Relaxed structures: W3MoS2Se6

One point defect at a time was put into W3MoS2Se6: S-on-W antisite (site 2 of 3); O interstitial. The perfect cell has 36 atoms. Its lattice was held, and the atoms relaxed.

A neutral S-on-W antisite (site 2 of 3) in W3MoS2Se6 (P3m1), 36-atom cell, spin-polarized, relaxed in PBE+D3(BJ) (VASP):
36
Lattice="0 -5.6232 0 -4.8699 -2.8116 0 0 0 -25.2314" pbc="T T T"
Se -1.672 -4.659 -23.683
Se -3.218 -7.405 -23.63
Se -0.067 -1.946 -23.63
S -4.2 -3.199 -21.954
W -3.223 -5.564 -21.897
W -1.664 -2.863 -21.897
S -3.192 -7.383 -20.374
S -1.645 -4.674 -20.395
S -0.072 -1.98 -20.374
Se -3.258 -5.614 -17.464
Se -0.015 -5.615 -17.464
Se -1.638 -2.807 -17.464
W -3.261 -7.49 -15.752
W -1.638 -4.679 -15.751
W -0.014 -1.867 -15.752
S -3.261 -5.616 -14.224
S -0.014 -5.616 -14.224
S -1.638 -2.804 -14.224
Se -3.265 -7.488 -11.253
Se -1.642 -4.676 -11.253
Se -0.018 -1.865 -11.253
Mo -3.265 -5.613 -9.566
Mo -0.019 -5.613 -9.566
Mo -1.642 -2.802 -9.566
Se -3.265 -7.488 -7.879
Se -1.642 -4.676 -7.879
Se -0.019 -1.865 -7.879
Se -3.269 -5.61 -4.834
Se -0.025 -5.61 -4.833
Se -1.647 -2.8 -4.834
W -3.27 -7.484 -3.133
W -1.648 -4.672 -3.129
W -0.024 -1.862 -3.133
Se -3.271 -5.611 -1.431
Se -0.023 -5.611 -1.433
Se -1.647 -2.798 -1.431

A neutral O interstitial in W3MoS2Se6 (P3m1), 36-atom cell, relaxed in PBE+D3(BJ) (VASP):
{"group": "P31m", "cell": {"a": 5.623, "c": 25.231}, "sites": [["Mo", "3c", 0, 0.6487, 0.6094], ["O", "1a", 0, 0, 0.8516], ["S", "3c", 0, 0.333, 0.1991], ["S", "3c", 0, 0.6672, 0.4343], ["Se", "1a", 0, 0, 0.5457], ["Se", "1a", 0, 0, 0.6692], ["Se", "1a", 0, 0, 0.7592], ["Se", "1a", 0, 0, 0.9633], ["Se", "2b", "1/3", "2/3", 0.5413], ["Se", "2b", "1/3", "2/3", 0.6783], ["Se", "2b", "1/3", "2/3", 0.8247], ["Se", "2b", "1/3", "2/3", 0.9583], ["Se", "3c", 0, 0.3344, 0.0716], ["Se", "3c", 0, 0.6665, 0.3068], ["W", "1a", 0, 0, 0.1389], ["W", "1a", 0, 0, 0.3739], ["W", "2b", "1/3", "2/3", 0.1391], ["W", "2b", "1/3", "2/3", 0.374], ["W", "3c", 0, 0.3226, 0.8929]]}
